Relaxed structures: Ag6SnSb

Biaxial strain was applied to Ag6SnSb in the (001) plane. Positive strain is tensile. Indices refer to the conventional cell of the ordered crystal (Pmm2). The atoms and the rest of the lattice relaxed, so that the only stress is the imposed one.

Ag6SnSb (Pmm2), relaxed in PBEsol (VASP):
{"group": "Pmm2", "cell": {"a": 4.749, "b": 5.958, "c": 5.2}, "sites": [["Ag", "1b", 0, 0.5, 0.326], ["Ag", "1c", 0.5, 0, 0.6796], ["Ag", "2g", 0, 0.2532, 0.8383], ["Ag", "2h", 0.5, 0.2518, 0.1595], ["Sb", "1a", 0, 0, 0.3342], ["Sn", "1d", 0.5, 0.5, 0.6645]]}

Ag6SnSb (Pmm2), +1% biaxial strain in the (001) plane, relaxed in PBEsol (VASP):
{"group": "Pmm2", "cell": {"a": 4.796, "b": 6.018, "c": 5.137}, "sites": [["Ag", "1b", 0, 0.5, 0.3269], ["Ag", "1c", 0.5, 0, 0.6781], ["Ag", "2g", 0, 0.2534, 0.8375], ["Ag", "2h", 0.5, 0.252, 0.1606], ["Sb", "1a", 0, 0, 0.3322], ["Sn", "1d", 0.5, 0.5, 0.6666]]}

Ag6SnSb (Pmm2), +2% biaxial strain in the (001) plane, relaxed in PBEsol (VASP):
{"group": "Pmm2", "cell": {"a": 4.844, "b": 6.078, "c": 5.078}, "sites": [["Ag", "1b", 0, 0.5, 0.3276], ["Ag", "1c", 0.5, 0, 0.6768], ["Ag", "2g", 0, 0.2537, 0.8368], ["Ag", "2h", 0.5, 0.252, 0.1615], ["Sb", "1a", 0, 0, 0.331], ["Sn", "1d", 0.5, 0.5, 0.6681]]}

Ag6SnSb (Pmm2), +3% biaxial strain in the (001) plane, relaxed in PBEsol (VASP):
{"group": "Pmm2", "cell": {"a": 4.891, "b": 6.137, "c": 5.017}, "sites": [["Ag", "1b", 0, 0.5, 0.328], ["Ag", "1c", 0.5, 0, 0.6756], ["Ag", "2g", 0, 0.2539, 0.8359], ["Ag", "2h", 0.5, 0.2518, 0.1625], ["Sb", "1a", 0, 0, 0.3296], ["Sn", "1d", 0.5, 0.5, 0.67]]}

Ag6SnSb (Pmm2), +3% biaxial strain in the (001) plane, other dimensions held, relaxed in PBEsol (VASP):
{"group": "Pmm2", "cell": {"a": 4.891, "b": 6.137, "c": 5.199}, "sites": [["Ag", "1b", 0, 0.5, 0.3261], ["Ag", "1c", 0.5, 0, 0.6792], ["Ag", "2g", 0, 0.2539, 0.8383], ["Ag", "2h", 0.5, 0.2521, 0.1594], ["Sb", "1a", 0, 0, 0.3328], ["Sn", "1d", 0.5, 0.5, 0.6665]]}
